Relaxed structures: MgHf4In5

One point defect at a time was put into MgHf4In5: In-on-Mg antisite; Hf vacancy (site 2 of 2); O interstitial. The perfect cell has 40 atoms. Its lattice was held, and the atoms relaxed.

MgHf4In5 (P4/mmm), relaxed in PBEsol:
{"group": "P4/mmm", "cell": {"a": 3.085, "c": 22.131}, "sites": [["Hf", "2g", 0, 0, 0.2027], ["Hf", "2g", 0, 0, 0.3996], ["In", "1d", 0.5, 0.5, 0.5], ["In", "2h", 0.5, 0.5, 0.1023], ["In", "2h", 0.5, 0.5, 0.3014], ["Mg", "1a", 0, 0, 0]]}

A neutral In-on-Mg antisite in MgHf4In5 (P4/mmm), 40-atom cell, relaxed in r2SCAN:
{"group": "I4/mmm", "cell": {"a": 6.218, "c": 44.537}, "sites": [["Hf", "4e", 0, 0, 0.1017], ["Hf", "4e", 0, 0, 0.2], ["Hf", "4e", 0, 0, 0.3002], ["Hf", "4e", 0, 0, 0.3971], ["Hf", "8g", 0, 0.5, 0.1019], ["Hf", "8g", 0, 0.5, 0.2], ["In", "2a", 0, 0, 0], ["In", "8f", 0.25, 0.25, 0.25], ["In", "16m", 0.2465, 0.2465, 0.4476], ["In", "16m", 0.2492, 0.2492, 0.1511], ["Mg", "2b", 0, 0, 0.5], ["Mg", "4c", 0, 0.5, 0]]}

A neutral In-on-Mg antisite in MgHf4In5 (P4/mmm), 40-atom cell, relaxed in PBEsol:
{"group": "I4/mmm", "cell": {"a": 6.17, "c": 44.262}, "sites": [["Hf", "4e", 0, 0, 0.1021], ["Hf", "4e", 0, 0, 0.2002], ["Hf", "4e", 0, 0, 0.3], ["Hf", "4e", 0, 0, 0.3968], ["Hf", "8g", 0, 0.5, 0.1023], ["Hf", "8g", 0, 0.5, 0.2001], ["In", "2a", 0, 0, 0], ["In", "8f", 0.25, 0.25, 0.25], ["In", "16m", 0.2469, 0.2469, 0.4473], ["In", "16m", 0.2492, 0.2492, 0.1514], ["Mg", "2b", 0, 0, 0.5], ["Mg", "4c", 0, 0.5, 0]]}

A neutral Hf vacancy (site 2 of 2) in MgHf4In5 (P4/mmm), 40-atom cell, relaxed in r2SCAN:
{"group": "I4mm", "cell": {"a": 6.218, "c": 44.537}, "sites": [["Hf", "2a", 0, 0, 0.101], ["Hf", "2a", 0, 0, 0.3001], ["Hf", "2a", 0, 0, 0.3984], ["Hf", "2a", 0, 0, 0.6018], ["Hf", "2a", 0, 0, 0.6992], ["Hf", "2a", 0, 0, 0.7996], ["Hf", "2a", 0, 0, 0.8984], ["Hf", "4b", 0, 0.5, 0.1029], ["Hf", "4b", 0, 0.5, 0.2], ["Hf", "4b", 0, 0.5, 0.2981], ["Hf", "4b", 0, 0.5, 0.3989], ["In", "8c", 0.2458, 0.2458, 0.1519], ["In", "8c", 0.2462, 0.2462, 0.2485], ["In", "8c", 0.2493, 0.2493, 0.5518], ["In", "8c", 0.2499, 0.2499, 0.8487], ["In", "8c", 0.25, 0.25, 0.449], ["Mg", "2a", 0, 0, 0.0008], ["Mg", "2a", 0, 0, 0.5007], ["Mg", "4b", 0, 0.5, 0.0002]]}

A neutral Hf vacancy (site 2 of 2) in MgHf4In5 (P4/mmm), 40-atom cell, relaxed in PBEsol:
{"group": "I4mm", "cell": {"a": 6.17, "c": 44.262}, "sites": [["Hf", "2a", 0, 0, 0.1015], ["Hf", "2a", 0, 0, 0.2999], ["Hf", "2a", 0, 0, 0.398], ["Hf", "2a", 0, 0, 0.6024], ["Hf", "2a", 0, 0, 0.6993], ["Hf", "2a", 0, 0, 0.7994], ["Hf", "2a", 0, 0, 0.898], ["Hf", "4b", 0, 0.5, 0.1033], ["Hf", "4b", 0, 0.5, 0.2001], ["Hf", "4b", 0, 0.5, 0.2981], ["Hf", "4b", 0, 0.5, 0.3984], ["In", "8c", 0.2452, 0.2452, 0.1522], ["In", "8c", 0.246, 0.246, 0.2485], ["In", "8c", 0.2491, 0.2491, 0.5521], ["In", "8c", 0.2499, 0.2499, 0.8484], ["In", "8c", 0.25, 0.25, 0.4487], ["Mg", "2a", 0, 0, 0.0007], ["Mg", "2a", 0, 0, 0.5006], ["Mg", "4b", 0, 0.5, 0.0003]]}

A neutral O interstitial in MgHf4In5 (P4/mmm), 40-atom cell, relaxed in r2SCAN:
{"group": "I4/mmm", "cell": {"a": 6.218, "c": 44.537}, "sites": [["Hf", "16m", 0.2484, 0.2484, 0.3985], ["Hf", "16m", 0.25, 0.25, 0.2], ["In", "4d", 0, 0.5, 0.25], ["In", "4e", 0, 0, 0.0559], ["In", "4e", 0, 0, 0.1509], ["In", "4e", 0, 0, 0.25], ["In", "4e", 0, 0, 0.349], ["In", "4e", 0, 0, 0.4491], ["In", "8g", 0, 0.5, 0.0513], ["In", "8g", 0, 0.5, 0.1508], ["Mg", "8h", 0.2426, 0.2426, 0], ["O", "2a", 0, 0, 0]]}

A neutral O interstitial in MgHf4In5 (P4/mmm), 40-atom cell, relaxed in PBEsol:
{"group": "I4/mmm", "cell": {"a": 6.17, "c": 44.262}, "sites": [["Hf", "16m", 0.2484, 0.2484, 0.398], ["Hf", "16m", 0.25, 0.25, 0.2001], ["In", "4d", 0, 0.5, 0.25], ["In", "4e", 0, 0, 0.0561], ["In", "4e", 0, 0, 0.1511], ["In", "4e", 0, 0, 0.25], ["In", "4e", 0, 0, 0.3487], ["In", "4e", 0, 0, 0.4487], ["In", "8g", 0, 0.5, 0.0517], ["In", "8g", 0, 0.5, 0.1512], ["Mg", "8h", 0.244, 0.244, 0], ["O", "2a", 0, 0, 0]]}
